Relaxed structures: Pd6CuZn2

Films of Pd6CuZn2 with (100) faces were cut to different thicknesses. Each has the bulk's composition, and bare surfaces. Indices refer to the conventional cell of the ordered crystal (Fmmm). On the tetragonal axes of the simpler crystal in which Cu and Zn aren't told apart, (100) is of the type {110}. The in-plane lattice was held at the bulk's, and all atoms relaxed.

The (100) surface of Pd6CuZn2 (Fmmm), 4.0 Å film, relaxed in r2SCAN:
18
Lattice="7.969 -0.1138 0 -1.1495 7.8865 0 0 0 14.9887" pbc="T T F"
Zn 6.503 1.172 6.438
Zn 0.317 6.6 6.438
Pd 1.099 1.253 6.483
Pd 3.917 1.357 6.54
Pd 5.984 3.712 6.54
Pd 0.836 4.061 6.54
Pd 2.902 6.416 6.54
Pd 5.72 6.52 6.483
Cu 3.41 3.886 6.577
Cu 0 0 8.412
Pd 5.395 0.061 8.449
Pd 7.461 2.415 8.449
Pd -0.642 5.357 8.449
Pd 1.424 7.712 8.449
Pd 2.311 2.634 8.506
Pd 4.509 5.139 8.506
Zn 4.876 2.6 8.551
Zn 1.944 5.173 8.551

The (100) surface of Pd6CuZn2 (Fmmm), 4.0 Å film, relaxed in PBEsol:
18
Lattice="7.9387 0 0 -1.0328 7.8713 0 0 0 14.9887" pbc="T T F"
Zn 6.494 1.267 6.439
Zn 0.412 6.604 6.439
Pd 1.125 1.282 6.502
Pd 5.781 6.589 6.502
Pd 3.905 1.403 6.561
Pd 6.023 3.817 6.561
Cu 3.453 3.936 6.598
Pd 0.883 4.054 6.561
Pd 3.001 6.468 6.561
Cu 0 0 8.39
Pd 5.369 0.118 8.427
Pd 7.487 2.532 8.427
Pd -0.581 5.339 8.427
Pd 1.537 7.753 8.427
Pd 2.328 2.653 8.487
Zn 4.897 2.668 8.549
Zn 2.009 5.203 8.549
Pd 4.578 5.218 8.487

The (100) surface of Pd6CuZn2 (Fmmm), 6.0 Å film, relaxed in r2SCAN:
27
Lattice="7.969 -0.1138 0 -1.1495 7.8865 0 0 0 16.9774" pbc="T T F"
Cu 3.41 3.886 6.442
Zn 6.54 1.14 6.474
Pd 1.119 1.275 6.527
Pd 3.974 1.365 6.493
Pd 5.983 3.655 6.493
Pd 0.836 4.118 6.493
Pd 2.845 6.408 6.493
Pd 5.701 6.498 6.527
Zn 0.28 6.633 6.474
Cu 0 0 8.489
Pd 5.364 -0.038 8.489
Zn 4.934 2.549 8.489
Pd 7.555 2.459 8.489
Pd 2.379 2.712 8.489
Pd 4.44 5.061 8.489
Zn 1.885 5.224 8.489
Pd -0.735 5.313 8.489
Pd 1.456 7.811 8.489
Zn 6.54 1.14 10.504
Pd 1.119 1.275 10.45
Pd 3.974 1.365 10.485
Pd 5.983 3.655 10.485
Cu 3.41 3.886 10.536
Pd 0.836 4.118 10.485
Pd 2.845 6.408 10.485
Pd 5.701 6.498 10.45
Zn 0.28 6.633 10.504

The (100) surface of Pd6CuZn2 (Fmmm), 6.0 Å film, relaxed in PBEsol:
27
Lattice="7.9387 0 0 -1.0328 7.8713 0 0 0 16.9774" pbc="T T F"
Zn 6.545 1.223 6.489
Pd 3.97 1.408 6.528
Pd 6.026 3.751 6.528
Cu 3.453 3.936 6.451
Pd 0.88 4.12 6.528
Pd 2.935 6.463 6.528
Zn 0.361 6.648 6.489
Pd 1.157 1.319 6.573
Pd 5.749 6.552 6.573
Cu 0 0 8.489
Pd 5.334 0.019 8.489
Zn 4.967 2.607 8.489
Pd 7.581 2.58 8.489
Pd 2.418 2.756 8.489
Pd 4.488 5.115 8.489
Pd -0.675 5.291 8.489
Zn 1.939 5.264 8.489
Pd 1.572 7.852 8.489
Pd 1.157 1.319 10.404
Pd 3.97 1.408 10.449
Pd 6.026 3.751 10.449
Pd 0.88 4.12 10.449
Pd 2.935 6.463 10.449
Pd 5.749 6.552 10.404
Zn 6.545 1.223 10.489
Cu 3.453 3.936 10.526
Zn 0.361 6.648 10.489

The (100) surface of Pd6CuZn2 (Fmmm), 8.0 Å film, relaxed in r2SCAN:
36
Lattice="7.969 -0.1138 0 -1.1495 7.8865 0 0 0 18.9661" pbc="T T F"
Zn 6.527 1.151 6.442
Zn 0.292 6.622 6.442
Pd 1.111 1.266 6.466
Pd 3.96 1.373 6.493
Pd 5.974 3.668 6.493
Cu 3.41 3.886 6.49
Pd 0.846 4.105 6.493
Pd 2.859 6.4 6.493
Pd 5.709 6.507 6.466
Cu 0 0 8.431
Pd 5.371 -0.007 8.454
Pd 7.525 2.448 8.454
Zn 4.903 2.576 8.513
Pd 2.338 2.665 8.485
Pd 4.482 5.108 8.485
Zn 1.916 5.197 8.513
Pd -0.705 5.325 8.454
Pd 1.448 7.779 8.454
Pd 1.072 1.222 10.482
Zn 6.476 1.196 10.453
Pd 3.854 1.325 10.512
Pd 6.007 3.779 10.512
Cu 3.41 3.886 10.535
Pd 0.812 3.993 10.512
Pd 2.966 6.448 10.512
Zn 0.344 6.576 10.453
Pd 5.748 6.551 10.482
Cu 0 0 12.476
Pd 5.405 0.105 12.473
Pd 7.419 2.4 12.473
Pd 2.299 2.621 12.5
Zn 4.851 2.621 12.524
Zn 1.968 5.151 12.524
Pd 4.52 5.152 12.5
Pd -0.599 5.373 12.473
Pd 1.415 7.668 12.473

The (100) surface of Pd6CuZn2 (Fmmm), 8.0 Å film, relaxed in PBEsol:
36
Lattice="7.9387 0 0 -1.0328 7.8713 0 0 0 18.9661" pbc="T T F"
Zn 6.515 1.249 6.481
Pd 1.133 1.291 6.526
Pd 3.939 1.413 6.546
Pd 6.017 3.782 6.546
Cu 3.453 3.936 6.543
Pd 0.889 4.09 6.546
Pd 2.967 6.458 6.546
Zn 0.391 6.622 6.481
Pd 5.773 6.58 6.526
Cu 0 0 8.452
Pd 5.346 0.062 8.472
Zn 4.922 2.647 8.527
Pd 7.54 2.562 8.472
Pd 2.36 2.69 8.5
Zn 1.984 5.225 8.527
Pd 4.546 5.181 8.5
Pd -0.634 5.309 8.472
Pd 1.56 7.81 8.472
Zn 6.469 1.289 10.44
Zn 0.436 6.582 10.44
Pd 1.093 1.246 10.466
Pd 3.851 1.373 10.494
Cu 3.453 3.936 10.514
Pd 6.045 3.874 10.494
Pd 0.86 3.997 10.494
Pd 3.055 6.498 10.494
Pd 5.813 6.625 10.466
Cu 0 0 12.423
Pd 5.375 0.154 12.42
Pd 7.452 2.522 12.42
Pd 2.32 2.645 12.44
Pd 4.586 5.226 12.44
Pd -0.546 5.349 12.42
Pd 1.531 7.717 12.42
Zn 4.877 2.687 12.485
Zn 2.029 5.185 12.485
